Ba2SrIrSe6 (Fm-3m)

This crystal was built from Ba2SrIrO6 (R-3m) by replacing O by Se.

We optimised the atoms and lattice with plane-wave r2SCAN in VASP, keeping the symmetry. We then ran the hybrid HSE06 (VASP) and r2SCAN+SOC (VASP) on the result. For comparison we relaxed it with PBEsol (VASP).

Computing times, on virtual CPUs of a shared Intel Xeon server
Method | k-points | One run
r2SCAN (VASP) | 6×6×6 | not given
r2SCAN (GPAW) | 6×6×6 | 3.8 min on 8 CPUs
PBEsol (VASP) | 6×6×6 | not given
r2SCAN+SOC (VASP) | 6×6×6 | not given
MS2 (VASP) | 6×6×6 | not given
HSE06 (VASP) | 6×6×6 | not given
One run is the wall time to compute the 10-atom cell from scratch, at fixed geometry with those k-points, plus any analysis of its bands, orbitals and charges, which differs between methods. HSE06 (VASP) takes its exact exchange from every second k-point along each axis.

A machine-learned potential finds that this structure, once disturbed, distorts and gains at least 123 meV per atom. HSE06 tends to make a metal's bands too wide and its moments too large, so a GGA is often nearer to measurement. The density of states is a broadened average over interpolated bands, and can be 20% or more from the value at the Fermi level itself. A review of the runs doubts the band gap and density of states, as a missing or small moment may come from starting with too little spin, or none.

data_Ba2SrIrSe6
_symmetry_space_group_name_H-M 'Fm-3m'
_symmetry_Int_Tables_number 225
_cell_length_a 10.623
_cell_length_b 10.623
_cell_length_c 10.623
_cell_angle_alpha 90
_cell_angle_beta 90
_cell_angle_gamma 90
loop_
_atom_site_label
_atom_site_fract_x
_atom_site_fract_y
_atom_site_fract_z
Se1 0 0 0.2692
Sr1 0 0 0
Ba1 0.25 0.25 0.25
Ir1 0 0 0.5

At 0 K, the machine-learned potential SevenNet-l3i5 finds it unstable, with imaginary vibration at the zone centre (down to 68i cm⁻¹).

Method | Formation energy (eV/atom) | Volume per atom (Å³) | Density of states at E_F (states/eV per atom)
r2SCAN | −1.194 | 29.97 | 1.37
HSE06 | n/a | n/a | 1.10
PBEsol | −1.002 | 28.85 | 1.32
r2SCAN+SOC | n/a | n/a | 1.06

It has no band gap in r2SCAN, and the states at the Fermi level are mainly Se p and Ir d. It has none in HSE06 either.